Relaxed structures: HfNF

Biaxial strain was applied to HfNF in the (001) plane. Positive strain is tensile. Indices refer to the conventional cell of the ordered crystal (P-1). The atoms and the rest of the lattice relaxed, so that the only stress is the imposed one.

HfNF (P-1), relaxed in PBE (VASP):
{"group": "P-1", "cell": {"a": 5.574, "b": 5.612, "c": 5.787, "alpha": 111.46, "beta": 97.41, "gamma": 95.56}, "sites": [["F", "2i", 0.0742, 0.1576, 0.9188], ["F", "2i", 0.29, 0.985, 0.5562], ["Hf", "2i", 0.108, 0.7648, 0.746], ["Hf", "2i", 0.4991, 0.3784, 0.7127], ["N", "2i", 0.233, 0.4656, 0.4378], ["N", "2i", 0.36, 0.671, 0.9611]]}

HfNF (P-1), -1% biaxial strain in the (001) plane, relaxed in PBE (VASP):
{"group": "P-1", "cell": {"a": 5.518, "b": 5.557, "c": 5.81, "alpha": 111.05, "beta": 97.57, "gamma": 95.54}, "sites": [["F", "2i", 0.0795, 0.163, 0.9242], ["F", "2i", 0.2846, 0.9888, 0.5521], ["Hf", "2i", 0.1069, 0.7675, 0.7446], ["Hf", "2i", 0.4998, 0.3801, 0.7149], ["N", "2i", 0.2335, 0.4677, 0.44], ["N", "2i", 0.3611, 0.6746, 0.9608]]}

HfNF (P-1), +1% biaxial strain in the (001) plane, relaxed in PBE (VASP):
{"group": "P-1", "cell": {"a": 5.629, "b": 5.669, "c": 5.763, "alpha": 111.87, "beta": 97.24, "gamma": 95.54}, "sites": [["F", "2i", 0.0681, 0.1516, 0.9123], ["F", "2i", 0.2962, 0.9809, 0.5611], ["Hf", "2i", 0.1087, 0.7619, 0.7474], ["Hf", "2i", 0.4987, 0.3764, 0.7105], ["N", "2i", 0.2325, 0.4637, 0.4352], ["N", "2i", 0.3582, 0.6666, 0.9612]]}

HfNF (P-1), +2% biaxial strain in the (001) plane, relaxed in PBE (VASP):
{"group": "P-1", "cell": {"a": 5.685, "b": 5.725, "c": 5.739, "alpha": 112.3, "beta": 97.07, "gamma": 95.54}, "sites": [["F", "2i", 0.0608, 0.145, 0.9048], ["F", "2i", 0.3029, 0.9769, 0.567], ["Hf", "2i", 0.1094, 0.7591, 0.7488], ["Hf", "2i", 0.4987, 0.3747, 0.7084], ["N", "2i", 0.2319, 0.462, 0.4325], ["N", "2i", 0.3564, 0.6622, 0.9613]]}

HfNF (P-1), +2% biaxial strain in the (001) plane, other dimensions held, relaxed in PBE (VASP):
{"group": "P-1", "cell": {"a": 5.685, "b": 5.725, "c": 5.805, "alpha": 111.83, "beta": 97.52, "gamma": 95.54}, "sites": [["F", "2i", 0.064, 0.1453, 0.9091], ["F", "2i", 0.3026, 0.9824, 0.5711], ["Hf", "2i", 0.1082, 0.7593, 0.7478], ["Hf", "2i", 0.4992, 0.3772, 0.7112], ["N", "2i", 0.2323, 0.4652, 0.4344], ["N", "2i", 0.3541, 0.6596, 0.9593]]}
